Relaxed structures: MgZr4InC2

In MgZr4InC2, every Zr atom was replaced by Sc, Hf or Ta. Each began in the structure of MgZr4InC2, and the atoms and the lattice relaxed within its symmetry.

MgZr4InC2 (P-6m2), relaxed in PBEsol (VASP):
{"group": "P-6m2", "cell": {"a": 3.315, "c": 15.371}, "sites": [["C", "2i", "2/3", "1/3", 0.2567], ["In", "1d", "1/3", "2/3", 0.5], ["Mg", "1a", 0, 0, 0], ["Zr", "2g", 0, 0, 0.3368], ["Zr", "2h", "1/3", "2/3", 0.1761]]}

MgSc4InC2 (P-6m2), relaxed in PBEsol (VASP):
{"group": "P-6m2", "cell": {"a": 3.306, "c": 15.692}, "sites": [["C", "2i", "2/3", "1/3", 0.2574], ["In", "1d", "1/3", "2/3", 0.5], ["Mg", "1a", 0, 0, 0], ["Sc", "2g", 0, 0, 0.3374], ["Sc", "2h", "1/3", "2/3", 0.1823]]}

MgHf4InC2 (P-6m2), relaxed in PBEsol (VASP):
{"group": "P-6m2", "cell": {"a": 3.271, "c": 15.131}, "sites": [["C", "2i", "2/3", "1/3", 0.2565], ["Hf", "2g", 0, 0, 0.3365], ["Hf", "2h", "1/3", "2/3", 0.1754], ["In", "1d", "1/3", "2/3", 0.5], ["Mg", "1a", 0, 0, 0]]}

MgTa4InC2 (P-6m2), relaxed in PBEsol (VASP):
{"group": "P-6m2", "cell": {"a": 3.121, "c": 14.576}, "sites": [["C", "2i", "2/3", "1/3", 0.2519], ["In", "1d", "1/3", "2/3", 0.5], ["Mg", "1a", 0, 0, 0], ["Ta", "2g", 0, 0, 0.3355], ["Ta", "2h", "1/3", "2/3", 0.1706]]}

MgTa4InC2 (P-6m2), held on the lattice of MgZr4InC2, relaxed in r2SCAN (VASP):
{"group": "P-6m2", "cell": {"a": 3.347, "c": 15.484}, "sites": [["C", "2i", "2/3", "1/3", 0.2609], ["In", "1d", "1/3", "2/3", 0.5], ["Mg", "1a", 0, 0, 0], ["Ta", "2g", 0, 0, 0.3333], ["Ta", "2h", "1/3", "2/3", 0.1911]]}

MgTa4InC2 (P-6m2), held on the lattice of MgZr4InC2, relaxed in PBEsol (VASP):
{"group": "P-6m2", "cell": {"a": 3.315, "c": 15.371}, "sites": [["C", "2i", "2/3", "1/3", 0.2601], ["In", "1d", "1/3", "2/3", 0.5], ["Mg", "1a", 0, 0, 0], ["Ta", "2g", 0, 0, 0.3348], ["Ta", "2h", "1/3", "2/3", 0.1884]]}
